BiVO3 (R3c)

This crystal was built from BiNiO3 (R3) by replacing Ni by V.

VASP relaxed the cell in r2SCAN, with PBE PAW potentials (O, V_sv, Bi_d), a 520 eV cutoff, Gaussian smearing of 0.1 eV. A copy was also relaxed with PBEsol (VASP) and the machine-learned potential PET-OMat-S.

Computing times, on virtual CPUs of a shared Intel Xeon server
Method | k-points | One run
r2SCAN (VASP) | 7×7×7 | not given
r2SCAN (GPAW) | 7×7×7 | 11 min on 8 CPUs
PBEsol (VASP) | 7×7×7 | not given
LAK (VASP) | 7×7×7 | not given
PET-OMat-S | n/a | under 1 s on 1 CPU
PBEsol+DMFT (w2dynamics) | 8×8×8 | not given
One run is the wall time to compute the 10-atom cell from scratch, at fixed geometry with those k-points, plus any analysis of its bands, orbitals and charges, which differs between methods. DMFT's k-points and times are for primitive cells, which can have fewer atoms, and one run covers its bands and all the iterations of its loop.

r2SCAN often misses the gap of magnetic compounds like this one. Bulk BiVO3 was computed with parallel spins. At its relaxed geometry under PBEsol, the lower of two antiparallel starts ends within 15 meV per magnetic atom, so the true order is left open.

The crystal is trigonal (R3c). Its primitive cell in JSON:
{"lattice_angstrom": [[4.5582, 1.6092, 2.7872], [4.5582, -3.2184, 0.0], [4.5582, 1.6092, -2.7872]], "species": ["O", "O", "O", "O", "O", "O", "V", "V", "Bi", "Bi"], "fractional": [[0.4795, 0.0753, 0.6192], [0.0753, 0.6192, 0.4795], [0.6192, 0.4795, 0.0753], [0.5753, 0.9795, 0.1192], [0.9795, 0.1192, 0.5753], [0.1192, 0.5753, 0.9795], [0.7955, 0.7955, 0.7955], [0.2955, 0.2955, 0.2955], [0.0175, 0.0175, 0.0175], [0.5175, 0.5175, 0.5175]]}

Property | r2SCAN | PBEsol | PET-OMat-S
Formation energy (eV/atom) | −1.964 | −1.799 | n/a
Spin moment per atom (μB) | 0.40 | 0.40 | n/a
Volume per atom (Å³) | 12.27 | 11.88 | 12.97
Bulk modulus (GPa) | n/a | n/a | 117

It has no band gap in r2SCAN, and the states at the Fermi level are mainly V d. The hybrid HSE06 in the program VASP has no result, as it failed a test of convergence. Dynamical mean-field theory (PBEsol+DMFT in w2dynamics; U = 5.8 eV and J = 0.64 eV on V d; a static U of 8 eV on O p) describes the paramagnet at 600 K. Such results depend on U and J, and a gap is typically 0.6 eV off. The paramagnet is an insulator, whose states are 84% V d just below the gap and 87% just above. It has a gap of about 1.1 eV and unscreened d moments of up to 1.9 μB.

At 0 K, PET-OMat-S finds no imaginary vibration in a supercell of 80 atoms.